Relaxed structures: GaS

One point defect at a time was put into strained GaS: S vacancy; Ga vacancy; S interstitial. The perfect cell has 52 atoms. Its lattice was held, and the atoms relaxed.

A neutral S vacancy in GaS (R-3m), under +2.4% of biaxial strain in the (0001) plane, 52-atom cell, relaxed in PBE+D3(BJ):
{"group": "R3", "cell": {"a": 13.353, "c": 22.673}, "sites": [["Ga", "3a", 0, 0, 0.053], ["Ga", "3a", 0, 0, 0.9451], ["Ga", "9b", 0.0254, 0.5898, 0.6128], ["Ga", "9b", 0.0268, 0.5906, 0.7207], ["Ga", "9b", 0.0451, 0.1586, 0.2793], ["Ga", "9b", 0.0501, 0.1754, 0.3883], ["Ga", "9b", 0.1001, 0.3588, 0.6123], ["Ga", "9b", 0.1029, 0.3602, 0.7202], ["Ga", "9b", 0.1797, 0.1291, 0.7197], ["Ga", "9b", 0.1821, 0.1286, 0.612], ["S", "3a", 0, 0, 0.7647], ["S", "9b", 0.0259, 0.589, 0.4325], ["S", "9b", 0.0326, 0.5912, 0.902], ["S", "9b", 0.0508, 0.1782, 0.0998], ["S", "9b", 0.0521, 0.1803, 0.5671], ["S", "9b", 0.1023, 0.3577, 0.4308], ["S", "9b", 0.1076, 0.3656, 0.902], ["S", "9b", 0.1801, 0.1278, 0.9003], ["S", "9b", 0.1815, 0.1297, 0.4345]]}

A neutral Ga vacancy in GaS (R-3m), under +2.4% of biaxial strain in the (0001) plane, 52-atom cell, relaxed in PBE+D3(BJ):
{"group": "R-3", "cell": {"a": 13.353, "c": 22.673}, "sites": [["Ga", "3a", 0, 0, 0], ["Ga", "18f", 0.0231, 0.5878, 0.7197], ["Ga", "18f", 0.0233, 0.5907, 0.6131], ["Ga", "18f", 0.0515, 0.1801, 0.2792], ["Ga", "18f", 0.0532, 0.18, 0.3879], ["S", "6c", 0, 0, 0.2345], ["S", "18f", 0.0248, 0.588, 0.899], ["S", "18f", 0.0254, 0.5896, 0.4319], ["S", "18f", 0.0464, 0.1623, 0.0789], ["S", "18f", 0.0531, 0.1792, 0.5662]]}

A neutral S interstitial in GaS (R-3m), under +2.4% of biaxial strain in the (0001) plane, 52-atom cell, relaxed in PBE+D3(BJ):
53
Lattice="7.4067 2.1381 7.5578 -5.555 5.3453 7.5578 -1.8517 -7.4835 7.5578" pbc="T T T"
Ga 0.028 0.018 1.192
S -0.636 -0.36 4.539
S -1.793 3.186 5.313
Ga -2.12 -1.22 6.055
Ga -0.035 -4.28 6.312
S 0.38 0.225 6.262
Ga -3.675 2.106 6.324
Ga 3.681 2.132 6.32
Ga 2.239 -1.173 6.505
Ga 0.133 2.539 6.499
Ga -1.823 -1.049 8.515
Ga -0.008 -4.272 8.745
Ga -3.681 2.141 8.759
Ga 3.641 2.154 8.761
Ga 1.989 -1.123 8.908
Ga 0.029 2.287 8.909
S -3.654 -2.117 9.718
S -0.017 -2.102 9.684
S -1.815 1.04 9.697
S 5.527 1.049 9.681
S -1.843 -5.338 9.797
S -5.509 1.072 9.827
S 1.852 1.067 9.839
S -3.69 4.276 9.792
S 3.799 -2.198 9.959
S 0 4.39 9.97
S 0.065 -4.151 12.802
S 5.439 -1.29 12.802
S -5.527 -1.085 12.849
S -0.085 2.127 12.842
S 3.457 2.158 12.793
S -1.734 5.344 12.836
S 3.678 -4.344 12.854
S -1.858 -1.048 12.876
S 1.836 -1.049 12.89
S -3.73 2.184 12.869
S 1.9 5.343 12.868
Ga 3.637 -2.24 13.914
Ga -3.693 -2.145 13.901
Ga 0.009 -2.077 13.925
Ga -1.905 1.077 13.916
Ga 1.733 1.086 13.919
Ga 0.068 4.253 13.888
Ga 3.685 -2.152 16.343
Ga 0.02 4.199 16.34
Ga -3.682 -2.127 16.355
Ga -0.013 -2.121 16.383
Ga -1.844 1.072 16.373
Ga 1.848 1.069 16.352
S 1.84 -3.216 17.393
S -3.726 0.019 17.365
S 0.008 0.008 17.409
Ga 0.018 -0.003 21.431
